Relaxed structures: HfRhGa

Films of HfRhGa with (10-10) faces were cut to different thicknesses. Each has the bulk's composition, and bare surfaces. Indices refer to the conventional cell of the ordered crystal (P-62m). The in-plane lattice was held at the bulk's, and all atoms relaxed.

HfRhGa (P-62m), relaxed in PBE (Quantum ESPRESSO):
{"group": "P-62m", "cell": {"a": 7.319, "c": 3.277}, "sites": [["Ga", "3f", 0, 0.7247, 0], ["Hf", "3g", 0, 0.3901, 0.5], ["Rh", "1b", 0, 0, 0.5], ["Rh", "2c", "1/3", "2/3", 0]]}

The (10-10) surface of HfRhGa (P-62m), 6.3 Å film, relaxed in PBE (Quantum ESPRESSO):
9
Lattice="7.3183 0 0 0 3.2775 0 0 0 17.9628" pbc="T T F"
Hf 5.136 1.639 6.72
Ga 2.603 0 6.983
Rh 7.265 0 6.975
Ga 5.691 0 8.981
Hf 0.841 1.639 8.981
Rh 3.711 1.639 8.981
Ga 2.603 0 10.979
Rh 7.265 0 10.988
Hf 5.136 1.639 11.243

The (10-10) surface of HfRhGa (P-62m), 12.5 Å film, relaxed in PBE (Quantum ESPRESSO):
18
Lattice="7.3183 0 0 0 3.2775 0 0 0 24.2266" pbc="T T F"
Hf 5.122 1.639 6.749
Ga 2.579 0 6.869
Rh 7.245 0 6.928
Hf 0.827 1.639 8.893
Rh 3.673 1.639 8.929
Ga 5.677 0 9.051
Ga 2.68 0 10.676
Rh 0.028 0 11.034
Hf 5.1 1.639 11.472
Hf 1.441 1.639 12.754
Rh 3.687 0 13.192
Ga 6.339 0 13.551
Ga 2.018 0 15.176
Rh 0.014 1.639 15.297
Hf 4.486 1.639 15.333
Rh 3.586 0 17.299
Ga 6.238 0 17.357
Hf 1.463 1.639 17.478

The (10-10) surface of HfRhGa (P-62m), 18.8 Å film, relaxed in PBE (Quantum ESPRESSO):
27
Lattice="7.3183 0 0 0 3.2775 0 0 0 30.4904" pbc="T T F"
Hf 5.119 1.639 6.712
Ga 2.566 0 6.827
Rh 7.241 0 6.89
Hf 0.815 1.639 8.866
Rh 3.667 1.639 8.887
Ga 5.672 0 9.013
Ga 2.659 0 10.64
Rh 0.02 0 11.004
Hf 5.084 1.639 11.421
Hf 1.447 1.639 12.764
Rh 3.677 0 13.136
Ga 6.343 0 13.499
Ga 2.026 0 15.245
Rh 0.009 1.639 15.245
Hf 4.486 1.639 15.245
Ga 6.343 0 16.991
Rh 3.677 0 17.355
Hf 1.447 1.639 17.727
Hf 5.084 1.639 19.07
Rh 0.02 0 19.486
Ga 2.659 0 19.85
Ga 5.672 0 21.477
Hf 0.815 1.639 21.625
Rh 3.667 1.639 21.604
Rh 7.241 0 23.6
Ga 2.566 0 23.663
Hf 5.119 1.639 23.778
